Li2Ga2STe3 (C2)

This crystal was modelled from Li2In2STe3 (C2) by replacing In by Ga.

Method
r2SCAN: meta-GGA DFT (our DFT code), gave the structure
HSE06: hybrid DFT (VASP), at the r2SCAN geometry
PBEsol: plane-wave DFT (our DFT code), relaxed for itself

Computing times, on virtual CPUs of a shared AMD EPYC server
Method | k-points | One run
r2SCAN (our DFT code) | 5×5×5 | 97 s on 1 CPU
PBEsol (our DFT code) | 5×5×5 | 68 s on 1 CPU
r2SCAN+D3(BJ)-ATM (our DFT code) | 5×5×5 | 45 s on 1 CPU
DD-r2SCANH (VASP) | 3×3×3 | not given
HSE06 (VASP) | 3×3×3 | not given
One run is the wall time to compute the 8-atom cell from scratch, at fixed geometry with those k-points, plus any analysis of its bands, orbitals and charges, which differs between methods. One run of DD-r2SCANH (VASP) leaves out the run for its permittivity. Semilocal runs correct the energies, forces and stresses of HSE06 (VASP) for a coarse k-mesh, and a single run's time leaves them out.

Spin-orbit coupling is left out of the properties listed below, though the crystal holds Te. The formation energy's elemental references include the S8 molecule. The HSE06 k-mesh is coarse, which can put its gap about 0.05 eV off.

Structure
The crystal is monoclinic (C2). Its primitive cell in fractional coordinates:
a, b, c = 7.108, 7.108, 6.104 Å; α, β, γ = 113.81°, 113.81°, 52.23°
Li 0.1051 0.1107 0.8302
Li 0.8893 0.8949 0.1698
S 0.7444 0.2556 0.5
Ga 0.6638 0.5773 0.3865
Ga 0.4227 0.3362 0.6135
Te 0.3041 0.6959 0
Te 0.5321 0.9661 0.7432
Te 0.0339 0.4679 0.2568

Properties
Property | r2SCAN | HSE06 | PBEsol
Band gap (eV) | 2.25 | 2.74 | 1.78
Formation energy (eV/atom) | −0.845 | n/a | −0.686
Volume per atom (Å³) | 27.22 | n/a | 26.56
Mean static permittivity | 9.0 | n/a | 10.0
Bulk modulus (GPa) | n/a | n/a | 33
Harmonic-mean electron mass (m_e) | n/a | n/a | 0.443

In r2SCAN the gap is indirect; the valence edge is mainly Te p; the conduction edge is mainly Te p and Ga s. Local-orbital PBEsol in the program SIESTA disagrees on the harmonic-mean electron mass, giving 0.237 m_e. OptB88-vdW in the program VASP disagrees on the harmonic-mean electron mass, giving 0.260 m_e.

Stability
At 0 K, r2SCAN finds no imaginary vibration at the zone centre.